Relaxed structures: CaSnO3

Hydrostatic pressure was applied to CaSnO3. The atoms and the lattice relaxed at each pressure.

CaSnO3 (R-3), at 3 GPa, relaxed in PBEsol (VASP):
{"group": "R-3", "cell": {"a": 5.483, "c": 15.073}, "sites": [["Ca", "6c", 0, 0, 0.3628], ["O", "18f", 0.0209, 0.3885, 0.4227], ["Sn", "6c", 0, 0, 0.1535]]}

CaSnO3 (R-3), at 6 GPa, relaxed in PBEsol (VASP):
{"group": "R-3", "cell": {"a": 5.458, "c": 14.904}, "sites": [["Ca", "6c", 0, 0, 0.3631], ["O", "18f", 0.0212, 0.3887, 0.4221], ["Sn", "6c", 0, 0, 0.1531]]}

CaSnO3 (R-3), at 9 GPa, relaxed in PBEsol (VASP):
{"group": "R-3", "cell": {"a": 5.436, "c": 14.743}, "sites": [["Ca", "6c", 0, 0, 0.3636], ["O", "18f", 0.0215, 0.389, 0.4216], ["Sn", "6c", 0, 0, 0.1526]]}

CaSnO3 (R-3), at 12 GPa, relaxed in PBEsol (VASP):
{"group": "R-3", "cell": {"a": 5.416, "c": 14.588}, "sites": [["Ca", "6c", 0, 0, 0.3641], ["O", "18f", 0.0218, 0.3893, 0.4211], ["Sn", "6c", 0, 0, 0.1522]]}
